Relaxed structures: Cd3ZnSe4

Hydrostatic pressure was applied to Cd3ZnSe4. The atoms and the lattice relaxed at each pressure.

Cd3ZnSe4 (Pm), relaxed in PBEsol (VASP):
{"group": "Pm", "cell": {"a": 6.914, "b": 4.212, "c": 7.33, "beta": 90.06}, "sites": [["Cd", "1a", 0.4999, 0, 0.8409], ["Cd", "1b", 0.0012, 0.5, 0.6643], ["Cd", "1b", 0.4945, 0.5, 0.3271], ["Se", "1a", 0.1193, 0, 0.8508], ["Se", "1a", 0.6468, 0, 0.1696], ["Se", "1b", 0.1128, 0.5, 0.3169], ["Se", "1b", 0.6205, 0.5, 0.6639], ["Zn", "1a", 0.0015, 0, 0.1664]]}

Cd3ZnSe4 (Pm), relaxed in LDA (SIESTA):
{"group": "Pm", "cell": {"a": 6.86, "b": 4.184, "c": 7.266, "beta": 90.07}, "sites": [["Cd", "1a", 0.5, 0, 0.8402], ["Cd", "1b", 0.0013, 0.5, 0.6643], ["Cd", "1b", 0.4942, 0.5, 0.3274], ["Se", "1a", 0.1199, 0, 0.8492], ["Se", "1a", 0.6451, 0, 0.1699], ["Se", "1b", 0.1132, 0.5, 0.3178], ["Se", "1b", 0.6212, 0.5, 0.6641], ["Zn", "1a", 0.0016, 0, 0.167]]}

Cd3ZnSe4 (Pm), at 2 GPa, relaxed in PBEsol (VASP):
{"group": "Pm", "cell": {"a": 6.845, "b": 4.159, "c": 7.248, "beta": 90.09}, "sites": [["Cd", "1a", 0.4998, 0, 0.8411], ["Cd", "1b", 0.0015, 0.5, 0.664], ["Cd", "1b", 0.4931, 0.5, 0.3264], ["Se", "1a", 0.1195, 0, 0.8515], ["Se", "1a", 0.6477, 0, 0.1698], ["Se", "1b", 0.1124, 0.5, 0.3169], ["Se", "1b", 0.6209, 0.5, 0.6631], ["Zn", "1a", 0.0017, 0, 0.1671]]}

Cd3ZnSe4 (Pm), at 4 GPa, relaxed in PBEsol (VASP):
{"group": "Pm", "cell": {"a": 6.787, "b": 4.113, "c": 7.176, "beta": 90.12}, "sites": [["Cd", "1a", 0.4997, 0, 0.8413], ["Cd", "1b", 0.0018, 0.5, 0.6639], ["Cd", "1b", 0.4917, 0.5, 0.3257], ["Se", "1a", 0.1198, 0, 0.8521], ["Se", "1a", 0.6485, 0, 0.1701], ["Se", "1b", 0.1119, 0.5, 0.3169], ["Se", "1b", 0.6213, 0.5, 0.6623], ["Zn", "1a", 0.0018, 0, 0.1676]]}

Cd3ZnSe4 (Pm), at 8 GPa, relaxed in PBEsol (VASP):
{"group": "Pm", "cell": {"a": 6.697, "b": 4.031, "c": 7.059, "beta": 90.21}, "sites": [["Cd", "1a", 0.4998, 0, 0.8411], ["Cd", "1b", 0.0014, 0.5, 0.6649], ["Cd", "1b", 0.4888, 0.5, 0.3232], ["Se", "1a", 0.121, 0, 0.8542], ["Se", "1a", 0.6504, 0, 0.1697], ["Se", "1b", 0.111, 0.5, 0.3184], ["Se", "1b", 0.6218, 0.5, 0.6596], ["Zn", "1a", 0.0023, 0, 0.169]]}

Cd3ZnSe4 (Pm), at 8 GPa, relaxed in r2SCAN (GPAW):
{"group": "Pm", "cell": {"a": 6.731, "b": 4.045, "c": 7.108, "beta": 90.26}, "sites": [["Cd", "1a", 0.4992, 0, 0.8405], ["Cd", "1b", 0.0011, 0.5, 0.6653], ["Cd", "1b", 0.4895, 0.5, 0.3225], ["Se", "1a", 0.1205, 0, 0.8558], ["Se", "1a", 0.6511, 0, 0.1682], ["Se", "1b", 0.1114, 0.5, 0.3193], ["Se", "1b", 0.6214, 0.5, 0.6588], ["Zn", "1a", 0.0024, 0, 0.1696]]}

Cd3ZnSe4 (Pm), at 8 GPa, relaxed in LDA (SIESTA):
{"group": "Pm", "cell": {"a": 6.67, "b": 4.021, "c": 7.019, "beta": 90.34}, "sites": [["Cd", "1a", 0.5005, 0, 0.8403], ["Cd", "1b", 0.4888, 0.5, 0.3214], ["Cd", "1b", 0.9992, 0.5, 0.6666], ["Se", "1a", 0.122, 0, 0.8527], ["Se", "1a", 0.65, 0, 0.1698], ["Se", "1b", 0.1114, 0.5, 0.3209], ["Se", "1b", 0.6206, 0.5, 0.659], ["Zn", "1a", 0.004, 0, 0.1693]]}
